Relaxed structures: ZnSe

The amount of Cu in strained ZnSe was varied, by putting it in place of one Zn atom in cells of 36, 24 and 12 atoms. In each cell the atoms and the lattice normal to the strained plane relaxed.

Cu substituting for Zn in ZnSe (P63mc), under +2% of biaxial strain in the (0001) plane, 5.56% Cu, spin-polarized, relaxed in PBEsol (VASP):
{"group": "R3m", "cell": {"a": 12.177, "c": 19.332}, "sites": [["Cu", "3a", 0, 0, 0.4451], ["Se", "3a", 0, 0, 0.3212], ["Se", "3a", 0, 0, 0.6519], ["Se", "3a", 0, 0, 0.9852], ["Se", "9b", 0.1087, 0.2173, 0.4846], ["Se", "9b", 0.1106, 0.5553, 0.8184], ["Se", "9b", 0.111, 0.5555, 0.4853], ["Se", "18c", 0, 0.3338, 0.9854], ["Zn", "3a", 0, 0, 0.1119], ["Zn", "3a", 0, 0, 0.7785], ["Zn", "9b", 0.1097, 0.2195, 0.2786], ["Zn", "9b", 0.1105, 0.5553, 0.6122], ["Zn", "9b", 0.111, 0.5555, 0.2774], ["Zn", "18c", 0.0011, 0.336, 0.1124]]}

Cu substituting for Zn in ZnSe (P63mc), under +2% of biaxial strain in the (0001) plane, 8.33% Cu, spin-polarized, relaxed in PBEsol (VASP):
{"group": "P31m", "cell": {"a": 7.031, "c": 12.85}, "sites": [["Cu", "1a", 0, 0, 0.4965], ["Se", "1a", 0, 0, 0.1895], ["Se", "1a", 0, 0, 0.6841], ["Se", "2b", "1/3", "2/3", 0.1898], ["Se", "2b", "1/3", "2/3", 0.6883], ["Se", "3c", 0, 0.3275, 0.4413], ["Se", "3c", 0, 0.333, 0.9384], ["Zn", "1a", 0, 0, 0.9993], ["Zn", "2b", "1/3", "2/3", 0.4968], ["Zn", "2b", "1/3", "2/3", 0.9987], ["Zn", "3c", 0, 0.3304, 0.7469], ["Zn", "3c", 0, 0.333, 0.2512]]}

Cu substituting for Zn in ZnSe (P63mc), under +2% of biaxial strain in the (0001) plane, 16.7% Cu, relaxed in PBEsol (VASP):
{"group": "P31m", "cell": {"a": 7.031, "c": 6.412}, "sites": [["Cu", "1a", 0, 0, 0.997], ["Se", "1a", 0, 0, 0.3701], ["Se", "2b", "1/3", "2/3", 0.3781], ["Se", "3c", 0, 0.3259, 0.8806], ["Zn", "2b", "1/3", "2/3", 0.994], ["Zn", "3c", 0, 0.3298, 0.4989]]}
